Relaxed structures: FePtF6

In FePtF6, the spins of the Fe atoms were started parallel, alternating in sign from one plane of Fe to the next, or absent. Indices refer to the conventional cell of the ordered crystal (P-31c). The atoms, the lattice and the sizes of the moments relaxed in each state.

FePtF6 (P-31c), spins ferromagnetic, relaxed in PBEsol:
{"group": "P-31c", "cell": {"a": 4.948, "c": 9.298}, "sites": [["F", "12i", 0.0202, 0.3391, 0.1263], ["Fe", "2c", "1/3", "2/3", 0.25], ["Pt", "2b", 0, 0, 0]]}

FePtF6 (P-31c), spins ferromagnetic, relaxed in r2SCAN:
{"group": "P-31c", "cell": {"a": 4.946, "c": 9.354}, "sites": [["F", "12i", 0.0203, 0.3412, 0.1278], ["Fe", "2c", "1/3", "2/3", 0.25], ["Pt", "2b", 0, 0, 0]]}

FePtF6 (P-31c), spins alternating (0001) planes, relaxed in PBEsol:
{"group": "P-31c", "cell": {"a": 4.945, "c": 9.28}, "sites": [["F", "12i", 0.0185, 0.3381, 0.1258], ["Fe", "2c", "1/3", "2/3", 0.25], ["Pt", "2b", 0, 0, 0]]}

FePtF6 (P-31c), no spin, relaxed in PBEsol:
{"group": "P-31c", "cell": {"a": 4.765, "c": 8.972}, "sites": [["F", "12i", 0.0094, 0.3534, 0.1317], ["Fe", "2c", "1/3", "2/3", 0.25], ["Pt", "2b", 0, 0, 0]]}

FePtF6 (P-31c), no spin, relaxed in r2SCAN:
{"group": "P-31c", "cell": {"a": 4.76, "c": 8.936}, "sites": [["F", "12i", 0.0038, 0.3463, 0.129], ["Fe", "2c", "1/3", "2/3", 0.25], ["Pt", "2b", 0, 0, 0]]}

FePtF6 (P-31c), no spin, relaxed in HSE06:
{"group": "P-31c", "cell": {"a": 4.826, "c": 8.991}, "sites": [["F", "12i", 0.0051, 0.3326, 0.1241], ["Fe", "2c", "1/3", "2/3", 0.25], ["Pt", "2b", 0, 0, 0]]}
